Relaxed structures: GaN

In GaN, one Ga atom in 16 was replaced by Si or Hg. All runs used one cell of 32 atoms, in which the atoms and the lattice relaxed.

Si substituting for Ga in GaN (F-43m), 1 in 16, relaxed in PBE (VASP):
{"group": "I-43m", "cell": {"a": 9.094}, "sites": [["Ga", "6b", 0, 0, 0.5], ["Ga", "24g", 0.0022, 0.2491, 0.7509], ["N", "8c", 0.1141, 0.1141, 0.1141], ["N", "24g", 0.1245, 0.3736, 0.3736], ["Si", "2a", 0, 0, 0]]}

Hg substituting for Ga in GaN (F-43m), 1 in 16, relaxed in PBE (VASP):
{"group": "I-43m", "cell": {"a": 9.177}, "sites": [["Ga", "6b", 0, 0, 0.5], ["Ga", "24g", 0.0001, 0.2523, 0.2523], ["Hg", "2a", 0, 0, 0], ["N", "8c", 0.1408, 0.1408, 0.1408], ["N", "24g", 0.123, 0.123, 0.6254]]}
